Relaxed structures: Hf2ZrNi

Films of Hf2ZrNi with (110) faces were cut to different thicknesses. Each has the bulk's composition, and bare surfaces. Indices refer to the conventional cell of the ordered crystal (P4/mmm). The in-plane lattice was held at the bulk's, and all atoms relaxed.

Hf2ZrNi (P4/mmm), relaxed in r2SCAN+rVV10:
{"group": "P4/mmm", "cell": {"a": 3.179, "c": 7.457}, "sites": [["Hf", "2g", 0, 0, 0.2895], ["Ni", "1d", 0.5, 0.5, 0.5], ["Zr", "1c", 0.5, 0.5, 0]]}

The (110) surface of Hf2ZrNi (P4/mmm), 4.5 Å film, relaxed in r2SCAN:
8
Lattice="7.4869 0 0 0 4.5111 0 0 0 15.2338" pbc="T T F"
Hf 2.177 2.256 6.535
Hf 5.31 2.256 6.535
Zr 0 0 6.657
Ni 3.743 0 6.777
Ni 3.743 2.256 8.457
Zr 0 2.256 8.577
Hf 2.177 0 8.699
Hf 5.31 0 8.699

The (110) surface of Hf2ZrNi (P4/mmm), 4.5 Å film, relaxed in PBEsol:
8
Lattice="7.4077 0 0 0 4.4694 0 0 0 15.2338" pbc="T T F"
Hf 2.14 2.235 6.53
Hf 5.268 2.235 6.53
Zr 0 0 6.669
Ni 3.704 0 6.783
Ni 3.704 2.235 8.451
Zr 0 2.235 8.565
Hf 2.14 0 8.704
Hf 5.268 0 8.704

The (110) surface of Hf2ZrNi (P4/mmm), 4.5 Å film, relaxed in r2SCAN+rVV10:
8
Lattice="7.4584 0 0 0 4.4948 0 0 0 15.2338" pbc="T T F"
Hf 2.167 2.247 6.529
Hf 5.292 2.247 6.529
Zr 0 0 6.656
Ni 3.729 0 6.78
Ni 3.729 2.247 8.454
Zr 0 2.247 8.578
Hf 2.167 0 8.705
Hf 5.292 0 8.705

The (110) surface of Hf2ZrNi (P4/mmm), 6.7 Å film, relaxed in r2SCAN:
12
Lattice="7.4869 0 0 0 4.5111 0 0 0 17.4677" pbc="T T F"
Hf 2.235 2.256 6.54
Hf 5.252 2.256 6.54
Zr 0 0 6.625
Ni 3.743 0 6.664
Hf 2.151 0 8.734
Hf 5.336 0 8.734
Zr 0 2.256 8.734
Ni 3.743 2.256 8.734
Zr 0 0 10.843
Ni 3.743 0 10.803
Hf 2.235 2.256 10.928
Hf 5.252 2.256 10.928

The (110) surface of Hf2ZrNi (P4/mmm), 6.7 Å film, relaxed in PBEsol:
12
Lattice="7.4077 0 0 0 4.4694 0 0 0 17.4677" pbc="T T F"
Hf 2.201 2.235 6.542
Hf 5.207 2.235 6.542
Zr 0 0 6.643
Ni 3.704 0 6.679
Hf 2.121 0 8.734
Hf 5.287 0 8.734
Zr 0 2.235 8.734
Ni 3.704 2.235 8.734
Zr 0 0 10.825
Ni 3.704 0 10.789
Hf 2.201 2.235 10.926
Hf 5.207 2.235 10.926

The (110) surface of Hf2ZrNi (P4/mmm), 6.7 Å film, relaxed in r2SCAN+rVV10:
12
Lattice="7.4584 0 0 0 4.4948 0 0 0 17.4677" pbc="T T F"
Hf 2.224 2.247 6.538
Hf 5.234 2.247 6.538
Zr 0 0 6.62
Ni 3.729 0 6.671
Hf 2.14 0 8.734
Hf 5.319 0 8.734
Zr 0 2.247 8.734
Ni 3.729 2.247 8.734
Zr 0 0 10.848
Ni 3.729 0 10.797
Hf 2.224 2.247 10.93
Hf 5.234 2.247 10.93

The (110) surface of Hf2ZrNi (P4/mmm), 8.9 Å film, relaxed in r2SCAN:
16
Lattice="7.4869 0 0 0 4.5111 0 0 0 19.7015" pbc="T T F"
Hf 2.217 2.256 6.514
Hf 5.269 2.256 6.514
Zr 0 0 6.582
Ni 3.743 0 6.648
Ni 3.743 2.256 8.503
Hf 2.147 0 8.719
Hf 5.34 0 8.719
Zr 0 2.256 8.706
Zr 0 0 10.996
Hf 2.147 2.256 10.982
Hf 5.34 2.256 10.982
Ni 3.743 0 11.199
Zr 0 2.256 13.12
Ni 3.743 2.256 13.053
Hf 2.217 0 13.188
Hf 5.269 0 13.188

The (110) surface of Hf2ZrNi (P4/mmm), 8.9 Å film, relaxed in PBEsol:
16
Lattice="7.4077 0 0 0 4.4694 0 0 0 19.7015" pbc="T T F"
Hf 2.186 2.235 6.538
Hf 5.222 2.235 6.538
Zr 0 0 6.617
Ni 3.704 0 6.671
Ni 3.704 2.235 8.556
Hf 2.112 0 8.728
Hf 5.295 0 8.728
Zr 0 2.235 8.708
Zr 0 0 10.994
Hf 2.112 2.235 10.974
Hf 5.295 2.235 10.974
Ni 3.704 0 11.145
Ni 3.704 2.235 13.031
Zr 0 2.235 13.084
Hf 2.186 0 13.163
Hf 5.222 0 13.163

The (110) surface of Hf2ZrNi (P4/mmm), 8.9 Å film, relaxed in r2SCAN+rVV10:
16
Lattice="7.4584 0 0 0 4.4948 0 0 0 19.7015" pbc="T T F"
Hf 2.207 2.247 6.516
Hf 5.251 2.247 6.516
Zr 0 0 6.586
Ni 3.729 0 6.657
Ni 3.729 2.247 8.513
Hf 2.139 0 8.724
Hf 5.319 0 8.724
Zr 0 2.247 8.708
Zr 0 0 10.994
Hf 2.139 2.247 10.977
Hf 5.319 2.247 10.977
Ni 3.729 0 11.188
Ni 3.729 2.247 13.045
Zr 0 2.247 13.115
Hf 2.207 0 13.185
Hf 5.251 0 13.185

The (110) surface of Hf2ZrNi (P4/mmm), 11.2 Å film, relaxed in r2SCAN:
20
Lattice="7.4869 0 0 0 4.5111 0 0 0 21.9354" pbc="T T F"
Hf 2.224 2.256 6.517
Hf 5.263 2.256 6.517
Zr 0 0 6.586
Ni 3.743 0 6.652
Ni 3.743 2.256 8.542
Hf 2.146 0 8.722
Hf 5.341 0 8.722
Zr 0 2.256 8.683
Zr 0 0 10.968
Ni 3.743 0 10.968
Hf 2.163 2.256 10.968
Hf 5.324 2.256 10.968
Hf 2.146 0 13.213
Hf 5.341 0 13.213
Zr 0 2.256 13.252
Ni 3.743 2.256 13.393
Zr 0 0 15.35
Ni 3.743 0 15.284
Hf 2.224 2.256 15.418
Hf 5.263 2.256 15.418

The (110) surface of Hf2ZrNi (P4/mmm), 11.2 Å film, relaxed in PBEsol:
20
Lattice="7.4077 0 0 0 4.4694 0 0 0 21.9354" pbc="T T F"
Hf 2.189 2.235 6.544
Hf 5.219 2.235 6.544
Zr 0 0 6.633
Ni 3.704 0 6.679
Ni 3.704 2.235 8.581
Hf 2.116 0 8.74
Hf 5.291 0 8.74
Zr 0 2.235 8.706
Zr 0 0 10.968
Ni 3.704 0 10.968
Hf 2.133 2.235 10.968
Hf 5.275 2.235 10.968
Hf 2.116 0 13.195
Hf 5.291 0 13.195
Zr 0 2.235 13.23
Ni 3.704 2.235 13.355
Zr 0 0 15.303
Ni 3.704 0 15.256
Hf 2.189 2.235 15.391
Hf 5.219 2.235 15.391

The (110) surface of Hf2ZrNi (P4/mmm), 11.2 Å film, relaxed in r2SCAN+rVV10:
20
Lattice="7.4584 0 0 0 4.4948 0 0 0 21.9354" pbc="T T F"
Hf 2.213 2.247 6.521
Hf 5.245 2.247 6.521
Zr 0 0 6.592
Ni 3.729 0 6.663
Ni 3.729 2.247 8.553
Hf 2.138 0 8.729
Hf 5.32 0 8.729
Zr 0 2.247 8.689
Zr 0 0 10.968
Ni 3.729 0 10.968
Hf 2.155 2.247 10.968
Hf 5.303 2.247 10.968
Hf 2.138 0 13.207
Hf 5.32 0 13.207
Zr 0 2.247 13.246
Ni 3.729 2.247 13.383
Zr 0 0 15.344
Ni 3.729 0 15.273
Hf 2.213 2.247 15.415
Hf 5.245 2.247 15.415
